Relaxed structures: Sc2InGaO6

In Sc2InGaO6, every Ga atom was replaced by Y or Bi. Each began in the structure of Sc2InGaO6, and the atoms and the lattice relaxed within its symmetry.

Sc2YInO6 (Cm), relaxed in LDA (SIESTA):
{"group": "Cm", "cell": {"a": 11.976, "b": 3.224, "c": 6.824, "beta": 106.25}, "sites": [["In", "2a", 0.3674, 0.5, 0.1741], ["O", "2a", 0.0152, 0.5, 0.7997], ["O", "2a", 0.1619, 0, 0.5187], ["O", "2a", 0.2116, 0, 0.1557], ["O", "2a", 0.2887, 0.5, 0.8471], ["O", "2a", 0.3418, 0.5, 0.4769], ["O", "2a", 0.481, 0, 0.2131], ["Sc", "2a", 0.1535, 0.5, 0.3294], ["Sc", "2a", 0.348, 0, 0.6637], ["Y", "2a", 0.1309, 0, 0.8216]]}

Sc2InBiO6 (Cm), relaxed in LDA (SIESTA):
{"group": "Cm", "cell": {"a": 12.688, "b": 3.263, "c": 6.699, "beta": 118.04}, "sites": [["Bi", "2a", 0.3959, 0.5, 0.2468], ["In", "2a", 0.1355, 0, 0.802], ["O", "2a", 0.0194, 0.5, 0.7308], ["O", "2a", 0.1347, 0, 0.4775], ["O", "2a", 0.2174, 0, 0.1648], ["O", "2a", 0.2773, 0.5, 0.8736], ["O", "2a", 0.3295, 0.5, 0.5472], ["O", "2a", 0.4709, 0, 0.1041], ["Sc", "2a", 0.157, 0.5, 0.3094], ["Sc", "2a", 0.3624, 0, 0.7438]]}
